Relaxed structures: Ge5Si

In Ge5Si, every Si atom was replaced by C or Sn. Each began in the structure of Ge5Si, and the atoms and the lattice relaxed within its symmetry.

Ge5Si (I-4m2), relaxed in vdW-DF-cx (SIESTA):
{"group": "I-4m2", "cell": {"a": 4.031, "c": 17.117}, "sites": [["Ge", "2b", 0, 0, 0.5], ["Ge", "4e", 0, 0, 0.1695], ["Ge", "4f", 0, 0.5, 0.5846], ["Si", "2c", 0, 0.5, 0.25]]}

Ge5C (I-4m2), relaxed in PBE (GPAW):
{"group": "I-4m2", "cell": {"a": 3.796, "c": 16.371}, "sites": [["C", "2c", 0, 0.5, 0.25], ["Ge", "2b", 0, 0, 0.5], ["Ge", "4e", 0, 0, 0.185], ["Ge", "4f", 0, 0.5, 0.5921]]}

Ge5C (I-4m2), relaxed in vdW-DF-cx (SIESTA):
{"group": "I-4m2", "cell": {"a": 3.795, "c": 16.332}, "sites": [["C", "2c", 0, 0.5, 0.25], ["Ge", "2b", 0, 0, 0.5], ["Ge", "4e", 0, 0, 0.1846], ["Ge", "4f", 0, 0.5, 0.592]]}

Ge5Sn (I-4m2), relaxed in vdW-DF-cx (SIESTA):
{"group": "I-4m2", "cell": {"a": 4.174, "c": 17.754}, "sites": [["Ge", "2b", 0, 0, 0.5], ["Ge", "4e", 0, 0, 0.1591], ["Ge", "4f", 0, 0.5, 0.5797], ["Sn", "2c", 0, 0.5, 0.25]]}
